Relaxed structures: Ge

Films of Ge with (0001) faces were cut to different thicknesses. Hydrogen caps every broken bond. The in-plane lattice was held at the bulk's, and all atoms relaxed.

The (0001) surface of Ge (P63/mmc), 6.6 Å film, hydrogen-capped, relaxed in r2SCAN (VASP):
6
Lattice="3.9958 0 0 -1.9979 3.4605 0 0 0 20.2554" pbc="T T F"
H 1.998 1.153 6.569
Ge 1.998 1.153 8.109
Ge 0 2.307 8.899
Ge 0 2.307 11.356
Ge 1.998 1.153 12.145
H 1.998 1.153 13.685

The (0001) surface of Ge (P63/mmc), 6.6 Å film, hydrogen-capped, relaxed in rSCAN (VASP):
6
Lattice="4.006 0 0 -2.003 3.4693 0 0 0 20.2554" pbc="T T F"
H 2.003 1.156 6.562
Ge 2.003 1.156 8.108
Ge 0 2.313 8.896
Ge 0 2.313 11.358
Ge 2.003 1.156 12.147
H 2.003 1.156 13.693

The (0001) surface of Ge (P63/mmc), 9.9 Å film, hydrogen-capped, relaxed in r2SCAN (VASP):
8
Lattice="3.9958 0 0 -1.9979 3.4605 0 0 0 23.5571" pbc="T T F"
H 1.998 1.153 6.571
Ge 1.998 1.153 8.111
Ge 0 2.307 8.901
Ge 0 2.307 11.362
Ge 1.998 1.153 12.195
Ge 1.998 1.153 14.656
Ge 0 2.307 15.446
H 0 2.307 16.987

The (0001) surface of Ge (P63/mmc), 9.9 Å film, hydrogen-capped, relaxed in PBEsol (GPAW):
8
Lattice="4.007 0 0 -2.0035 3.4702 0 0 0 23.5571" pbc="T T F"
H 2.004 1.157 6.545
Ge 2.004 1.157 8.111
Ge 0 2.313 8.899
Ge 0 2.313 11.363
Ge 2.004 1.157 12.194
Ge 2.004 1.157 14.658
Ge 0 2.313 15.446
H 0 2.313 17.012

The (0001) surface of Ge (P63/mmc), 9.9 Å film, hydrogen-capped, relaxed in rSCAN (VASP):
8
Lattice="4.006 0 0 -2.003 3.4693 0 0 0 23.5571" pbc="T T F"
H 2.003 1.156 6.56
Ge 2.003 1.156 8.107
Ge 0 2.313 8.895
Ge 0 2.313 11.362
Ge 2.003 1.156 12.195
Ge 2.003 1.156 14.662
Ge 0 2.313 15.451
H 0 2.313 16.997

The (0001) surface of Ge (P63/mmc), 13.2 Å film, hydrogen-capped, relaxed in r2SCAN (VASP):
10
Lattice="3.9958 0 0 -1.9979 3.4605 0 0 0 26.8607" pbc="T T F"
H 1.998 1.153 6.574
Ge 1.998 1.153 8.115
Ge 0 2.307 8.903
Ge 0 2.307 11.366
Ge 1.998 1.153 12.198
Ge 1.998 1.153 14.662
Ge 0 2.307 15.494
Ge 0 2.307 17.957
Ge 1.998 1.153 18.745
H 1.998 1.153 20.286

The (0001) surface of Ge (P63/mmc), 13.2 Å film, hydrogen-capped, relaxed in rSCAN (VASP):
10
Lattice="4.006 0 0 -2.003 3.4693 0 0 0 26.8607" pbc="T T F"
H 2.003 1.156 6.559
Ge 2.003 1.156 8.105
Ge 0 2.313 8.894
Ge 0 2.313 11.362
Ge 2.003 1.156 12.195
Ge 2.003 1.156 14.665
Ge 0 2.313 15.498
Ge 0 2.313 17.966
Ge 2.003 1.156 18.755
H 2.003 1.156 20.301

The (0001) surface of Ge (P63/mmc), 16.5 Å film, hydrogen-capped, relaxed in r2SCAN (VASP):
12
Lattice="3.9958 0 0 -1.9979 3.4605 0 0 0 30.1625" pbc="T T F"
H 1.998 1.153 6.568
Ge 1.998 1.153 8.109
Ge 0 2.307 8.899
Ge 0 2.307 11.363
Ge 1.998 1.153 12.197
Ge 1.998 1.153 14.666
Ge 0 2.307 15.497
Ge 0 2.307 17.965
Ge 1.998 1.153 18.799
Ge 1.998 1.153 21.263
Ge 0 2.307 22.053
H 0 2.307 23.595

The (0001) surface of Ge (P63/mmc), 16.5 Å film, hydrogen-capped, relaxed in PBEsol (GPAW):
12
Lattice="4.007 0 0 -2.0035 3.4702 0 0 0 30.1625" pbc="T T F"
H 2.004 1.157 6.555
Ge 2.004 1.157 8.122
Ge 0 2.313 8.909
Ge 0 2.313 11.374
Ge 2.004 1.157 12.201
Ge 2.004 1.157 14.669
Ge 0 2.313 15.494
Ge 0 2.313 17.962
Ge 2.004 1.157 18.789
Ge 2.004 1.157 21.253
Ge 0 2.313 22.041
H 0 2.313 23.607

The (0001) surface of Ge (P63/mmc), 16.5 Å film, hydrogen-capped, relaxed in rSCAN (VASP):
12
Lattice="4.006 0 0 -2.003 3.4693 0 0 0 30.1625" pbc="T T F"
H 2.003 1.156 6.552
Ge 2.003 1.156 8.099
Ge 0 2.313 8.888
Ge 0 2.313 11.357
Ge 2.003 1.156 12.191
Ge 2.003 1.156 14.665
Ge 0 2.313 15.498
Ge 0 2.313 17.972
Ge 2.003 1.156 18.805
Ge 2.003 1.156 21.274
Ge 0 2.313 22.063
H 0 2.313 23.61
